Relaxed structures: KAlGeO4

The amount of Si in KAlGeO4 was varied, by putting it in place of one Al atom in cells of 42 and 28 atoms. In each cell the atoms and the lattice relaxed.

Si substituting for Al in KAlGeO4 (P31c), 16.7% Si, relaxed in PBEsol (VASP):
{"group": "R3", "cell": {"a": 9.116, "c": 26.929}, "sites": [["Al", "3a", 0, 0, 0.3177], ["Al", "3a", 0, 0, 0.64], ["Al", "9b", 0.0034, 0.3291, 0.8134], ["Ge", "3a", 0, 0, 0.1874], ["Ge", "3a", 0, 0, 0.5109], ["Ge", "3a", 0, 0, 0.8555], ["Ge", "9b", 0.0007, 0.3313, 0.6857], ["K", "9b", 0.0064, 0.67, 0.4183], ["K", "9b", 0.0096, 0.6762, 0.2475], ["O", "3a", 0, 0, 0.2527], ["O", "3a", 0, 0, 0.5755], ["O", "3a", 0, 0, 0.922], ["O", "9b", 0.0116, 0.3, 0.7492], ["O", "9b", 0.1967, 0.0827, 0.0017], ["O", "9b", 0.2007, 0.4538, 0.3243], ["O", "9b", 0.2096, 0.4524, 0.5063], ["O", "9b", 0.2111, 0.4553, 0.1578], ["O", "9b", 0.2116, 0.0908, 0.168], ["O", "9b", 0.2122, 0.0931, 0.3391], ["Si", "3a", 0, 0, 0.9822]]}

Si substituting for Al in KAlGeO4 (P31c), 25% Si, spin-polarized, relaxed in PBEsol (VASP):
28
Lattice="-5.2826 0 0 2.6413 4.5749 0 0 0 -17.6826" pbc="T T T"
Al 0 3.05 -17.136
O 0 3.05 -15.405
K 0 0 -15.349
Ge 0 3.05 -13.659
O -1.947 0.003 -13.163
O -4.306 1.685 -13.163
O -1.67 2.887 -13.163
Al -2.641 1.525 -12.594
K 0 0 -11.014
O -2.641 1.525 -10.863
Ge -2.641 1.525 -9.101
O 0.724 1.673 -8.907
O -1.554 3.112 -8.907
O 0.83 4.365 -8.907
Si 0 3.05 -8.405
O 0 3.05 -6.752
K 0 0 -6.737
Ge 0 3.05 -4.991
O 0.969 1.682 -4.512
O -1.669 2.895 -4.512
O 0.7 4.573 -4.512
Al -2.641 1.525 -3.975
K 0 0 -2.175
O -2.641 1.525 -2.244
Ge -2.641 1.525 -0.498
O -1.942 0 0
O 0.971 1.682 0
O -1.67 2.893 0
